Relaxed structures: SnGeO4

In SnGeO4, every Sn atom was replaced by Si, Ti, Zr or Hf. Each began in the structure of SnGeO4, and the atoms and the lattice relaxed within its symmetry.

SnGeO4 (Pnc2), relaxed in PBE (VASP):
{"group": "Pnc2", "cell": {"a": 5.061, "b": 4.616, "c": 5.63}, "sites": [["Ge", "2a", 0, 0, 0.1653], ["O", "4c", 0.1594, 0.2443, 0.8904], ["O", "4c", 0.3109, 0.7131, 0.6121], ["Sn", "2b", 0.5, 0, 0.8298]]}

SiGeO4 (Pnc2), relaxed in PBE (VASP):
{"group": "Pnc2", "cell": {"a": 4.688, "b": 4.246, "c": 5.242}, "sites": [["Ge", "2a", 0, 0, 0.1595], ["O", "4c", 0.1831, 0.2211, 0.8829], ["O", "4c", 0.3408, 0.7392, 0.6143], ["Si", "2b", 0.5, 0, 0.8461]]}

TiGeO4 (Pnc2), relaxed in PBE (VASP):
{"group": "Pnc2", "cell": {"a": 4.892, "b": 4.517, "c": 5.447}, "sites": [["Ge", "2a", 0, 0, 0.1615], ["O", "4c", 0.1688, 0.2348, 0.8909], ["O", "4c", 0.3233, 0.7197, 0.6201], ["Ti", "2b", 0.5, 0, 0.8165]]}

ZrGeO4 (P4/nbm), relaxed in PBE (VASP):
{"group": "P4/nbm", "origin": 2, "cell": {"a": 5.176, "c": 4.746}, "sites": [["Ge", "2c", 0.25, 0.75, 0], ["O", "8m", 0.0657, 0.5657, 0.2536], ["Zr", "2b", 0.25, 0.25, 0.5]]}

TiGeO4 (Pnc2), held on the lattice of SnGeO4, relaxed in PBE (VASP):
{"group": "Pnc2", "cell": {"a": 5.061, "b": 4.616, "c": 5.63}, "sites": [["Ge", "2a", 0, 0, 0.1567], ["O", "4c", 0.1695, 0.2286, 0.8863], ["O", "4c", 0.3237, 0.7193, 0.6258], ["Ti", "2b", 0.5, 0, 0.819]]}
